Relaxed structures: Ca3TlN

One point defect at a time was put into Ca3TlN: N vacancy; Ca interstitial. The perfect cell has 40 atoms. Its lattice was held, and the atoms relaxed.

Ca3TlN (Pm-3m), relaxed in r2SCAN:
{"group": "Pm-3m", "cell": {"a": 4.916}, "sites": [["Ca", "3c", 0, 0.5, 0.5], ["N", "1b", 0.5, 0.5, 0.5], ["Tl", "1a", 0, 0, 0]]}

Ca3TlN (Pm-3m), relaxed in r2SCAN+D3(BJ):
{"group": "Pm-3m", "cell": {"a": 4.884}, "sites": [["Ca", "3c", 0, 0.5, 0.5], ["N", "1b", 0.5, 0.5, 0.5], ["Tl", "1a", 0, 0, 0]]}

A neutral N vacancy in Ca3TlN (Pm-3m), 40-atom cell, relaxed in r2SCAN:
{"group": "Pm-3m", "cell": {"a": 9.831}, "sites": [["Ca", "6e", 0, 0, 0.2697], ["Ca", "6f", 0.2506, 0.5, 0.5], ["Ca", "12h", 0, 0.2538, 0.5], ["N", "1b", 0.5, 0.5, 0.5], ["N", "3c", 0, 0.5, 0.5], ["N", "3d", 0, 0, 0.5], ["Tl", "8g", 0.2451, 0.2451, 0.2451]]}

A neutral N vacancy in Ca3TlN (Pm-3m), 40-atom cell, relaxed in PBEsol:
{"group": "Pm-3m", "cell": {"a": 9.753}, "sites": [["Ca", "6e", 0, 0, 0.2691], ["Ca", "6f", 0.2505, 0.5, 0.5], ["Ca", "12h", 0, 0.2537, 0.5], ["N", "1b", 0.5, 0.5, 0.5], ["N", "3c", 0, 0.5, 0.5], ["N", "3d", 0, 0, 0.5], ["Tl", "8g", 0.2452, 0.2452, 0.2452]]}

A neutral Ca interstitial in Ca3TlN (Pm-3m), 40-atom cell, relaxed in r2SCAN:
41
Lattice="9.831 0 0 0 9.831 0 0 0 9.831" pbc="T T T"
Ca 2.518 2.398 0.004
Ca 2.518 7.313 0.003
Ca 7.433 7.313 0.015
Ca 7.433 4.923 2.191
Ca 7.433 9.703 2.191
Ca 2.518 4.848 2.41
N 7.433 7.313 2.406
Ca 2.518 9.778 2.41
Ca 0.054 2.398 2.54
N 2.518 2.398 2.463
Ca 4.981 2.398 2.54
Ca 0.076 7.313 2.455
N 2.518 7.313 2.452
Ca 4.959 7.313 2.455
N 7.433 2.398 2.967
Ca 2.518 2.398 4.904
Tl 0.302 4.975 4.91
Tl 4.733 4.975 4.91
Ca 2.518 7.313 4.907
Ca 7.433 7.313 4.903
Tl 0.302 9.651 4.91
Tl 4.733 9.651 4.91
Ca 7.433 1.105 4.957
Ca 7.433 3.69 4.957
N 7.433 2.398 7.058
Ca 0.098 2.398 7.285
Ca 4.938 2.398 7.285
N 2.518 2.398 7.367
Ca 2.518 4.851 7.417
Ca 0.082 7.313 7.372
N 2.518 7.313 7.371
Ca 4.954 7.313 7.372
N 7.433 7.313 7.426
Ca 2.518 9.776 7.417
Ca 7.433 4.98 7.643
Ca 7.433 9.646 7.643
Ca 7.433 2.398 9.625
Tl 0.056 4.803 9.829
Tl 4.98 4.803 9.829
Tl 0.056 9.824 9.829
Tl 4.98 9.824 9.829

A neutral Ca interstitial in Ca3TlN (Pm-3m), 40-atom cell, relaxed in PBEsol:
41
Lattice="9.7527 0 0 0 9.7527 0 0 0 9.7527" pbc="T T T"
Ca 2.498 2.379 0.004
Ca 2.498 7.255 0.003
Ca 7.374 7.255 0.016
Ca 7.374 4.88 2.17
Ca 7.374 9.63 2.17
N 2.498 2.379 2.446
Ca 2.498 4.809 2.385
Ca 0.074 7.255 2.434
N 2.498 7.255 2.433
Ca 4.921 7.255 2.434
N 7.374 7.255 2.393
Ca 2.498 9.701 2.385
Ca 0.05 2.379 2.524
Ca 4.945 2.379 2.524
N 7.374 2.379 2.949
Ca 7.374 1.089 4.918
Ca 2.498 2.379 4.864
Ca 7.374 3.668 4.918
Tl 0.311 4.937 4.87
Tl 4.685 4.937 4.87
Ca 2.498 7.255 4.868
Ca 7.374 7.255 4.864
Tl 0.311 9.573 4.87
Tl 4.685 9.573 4.87
N 7.374 2.379 7.007
Ca 0.094 2.379 7.222
Ca 4.902 2.379 7.222
N 2.498 2.379 7.305
Ca 0.08 7.255 7.315
N 2.498 7.255 7.313
Ca 4.915 7.255 7.315
Ca 2.498 4.812 7.363
N 7.374 7.255 7.359
Ca 2.498 9.698 7.363
Ca 7.374 4.939 7.587
Ca 7.374 9.571 7.587
Ca 7.374 2.379 9.544
Tl 0.063 4.767 9.75
Tl 4.933 4.767 9.75
Tl 0.063 9.743 9.75
Tl 4.933 9.743 9.75

A neutral Ca interstitial in Ca3TlN (Pm-3m), 40-atom cell, relaxed in r2SCAN+D3(BJ):
41
Lattice="9.7687 0 0 0 9.7687 0 0 0 9.7687" pbc="T T T"
Ca 2.502 2.383 0.003
Ca 2.502 7.267 0.002
Ca 7.386 7.267 0.011
Ca 7.386 4.89 2.172
Ca 7.386 9.644 2.172
N 2.502 2.383 2.446
Ca 2.502 4.819 2.39
Ca 0.074 7.267 2.442
N 2.502 7.267 2.441
Ca 4.93 7.267 2.442
N 7.386 7.267 2.397
Ca 2.502 9.715 2.39
Ca 0.061 2.383 2.521
Ca 4.942 2.383 2.521
N 7.386 2.383 2.909
Ca 7.386 1.095 4.914
Ca 2.502 2.383 4.876
Ca 7.386 3.67 4.914
Tl 0.307 4.938 4.88
Tl 4.697 4.938 4.88
Ca 2.502 7.267 4.878
Ca 7.386 7.267 4.876
Tl 0.307 9.596 4.88
Tl 4.697 9.596 4.88
N 7.386 2.383 7
Ca 0.091 2.383 7.243
Ca 4.913 2.383 7.243
N 2.502 2.383 7.322
Ca 0.078 7.267 7.325
N 2.502 7.267 7.323
Ca 4.926 7.267 7.325
Ca 2.502 4.82 7.377
N 7.386 7.267 7.373
Ca 2.502 9.714 7.377
Ca 7.386 4.931 7.598
Ca 7.386 9.603 7.598
Ca 7.386 2.383 9.622
Tl 0.058 4.773 9.767
Tl 4.946 4.773 9.767
Tl 0.058 9.761 9.767
Tl 4.946 9.761 9.767
